Tetragonal Mg2HgBN3 from first principles

Mg2HgBN3 was derived from Mg3BN3 (Pmmm) by replacing 33.3% of the Mg by Zn in an ordered pattern, then replacing Zn by Hg.

The geometry is from PBEsol (VASP, 520 eV cutoff) under symmetry constraints. Values from the machine-learned potential PET-OMAD-S and vdW-DF2 (VASP) follow a separate relaxation.

Computing times, on virtual CPUs of a shared Intel Xeon server
Method | k-points | One run
PBEsol (VASP) | 8×8×8 | 3.2 min on 1 CPU
vdW-DF2 (VASP) | 8×8×8 | 3.3 min on 2 CPUs
r2SCAN (VASP) | 8×8×8 | 2.8 min on 6 CPUs
HSE06 (VASP) | 8×8×8 | 35 min on 16 CPUs
PET-OMAD-S | n/a | under 1 s on 1 CPU
One run is the wall time to compute the 14-atom cell from scratch, at fixed geometry with those k-points, plus any analysis of its bands, orbitals and charges, which differs between methods. HSE06 (VASP) takes its exact exchange from every second k-point along each axis.

vdW-DF2 is the second nonlocal van der Waals functional, made for molecules. The density of states is a broadened average over interpolated bands, and can be 20% or more from the value at the Fermi level itself.

The crystal is tetragonal, I4/mmm (No. 139), with a = 4.526 Å, c = 16.452 Å. Its sites are B 4d (0, 1/2, 1/4); N 2a (0, 0, 0), 2b (0, 0, 1/2), 8g (0, 1/2, 0.1677); Mg 4c (0, 1/2, 0), 4e (0, 0, 0.3708); Hg 4e (0, 0, 0.1318).

At 0 K, PET-OMAD-S finds it unstable, with imaginary vibration in a supercell of 56 atoms (down to 126i cm⁻¹).

Property | Method and value
Formation energy (eV/atom) | PBEsol gives −0.302, PET-OMAD-S gives −0.320, vdW-DF2 gives −0.285
Volume per atom (Å³) | PBEsol gives 12.04, PET-OMAD-S gives 12.00, vdW-DF2 gives 13.15
Bulk modulus (GPa) | PBEsol gives 116, PET-OMAD-S gives 119
Density of states within 0.4 eV of E_F (states/eV per atom) | PBEsol gives 0.17, vdW-DF2 gives 0.18
Shear modulus (GPa) | PBEsol gives 26, PET-OMAD-S gives 35

It has no band gap in PBEsol, and the states at the Fermi level are mainly N p. Local-orbital LDA in the program SIESTA disagrees on the formation energy, giving −0.734 eV/atom.